Computed properties of Y3In2Ag (P-3m1)

Y3In2Ag was modelled from YAg (Pm-3m) by replacing 66.7% of the Ag by In in an ordered pattern.

Method
Structure relaxed by PBEsol in the program VASP. Relaxed separately: the machine-learned potential PET-OMAD-S.

Computing times, on virtual CPUs of a shared Intel Xeon server
Method | k-points | One run
PBEsol (VASP) | 9×9×7 | 2.8 min on 1 CPU
PET-OMAD-S | n/a | under 1 s on 1 CPU
One run is the wall time to compute the 6-atom cell from scratch, at fixed geometry with those k-points, plus any analysis of its bands, orbitals and charges, which differs between methods.

The thermal expansion is from quasi-harmonic theory to first order, for the perfect crystal. Against 85 measured crystals, PBEsol's mean coefficient was typically 8% off in insulators and 12% in metals, mostly too low, and one time in ten a quarter off or more. The phonons were computed in supercells, with k-meshes of their own and a smearing of 0.3 eV. The heat capacity is that of harmonic phonons and any free electrons at the static lattice, with the work of expansion. Against 97 measured crystals, PBEsol's heat capacity was typically 1.5% off, and one time in ten 5% or more.

Structure
data_Y3In2Ag
_symmetry_space_group_name_H-M 'P-3m1'
_symmetry_Int_Tables_number 164
_cell_length_a 5.195
_cell_length_b 5.195
_cell_length_c 6.393
_cell_angle_alpha 90
_cell_angle_beta 90
_cell_angle_gamma 120
loop_
_atom_site_label
_atom_site_fract_x
_atom_site_fract_y
_atom_site_fract_z
Y1 0.6667 0.3333 0.338
Y2 0 0 0
In1 0.3333 0.6667 0.1741
Ag1 0 0 0.5

Properties
Method | Formation energy (eV/atom) | Volume per atom (Å³) | Mean linear thermal expansion coefficient at 300 K (10⁻⁶/K) | Heat capacity at constant pressure at 300 K (J/(K·mol of atoms))
PBEsol | −0.478 | 24.90 | 12.6 | 25.4
PET-OMAD-S | −0.473 | 24.79 | n/a | n/a

It has no band gap in PBEsol, and the states at the Fermi level are mainly Y d.

Stability
At 0 K, PBEsol finds no imaginary vibration at the zone centre, though PET-OMAD-S finds a vibration that is very soft or unstable. Its PBEsol energy of mixing from YAg and YIn in the Pm-3m structure is +7 meV/atom.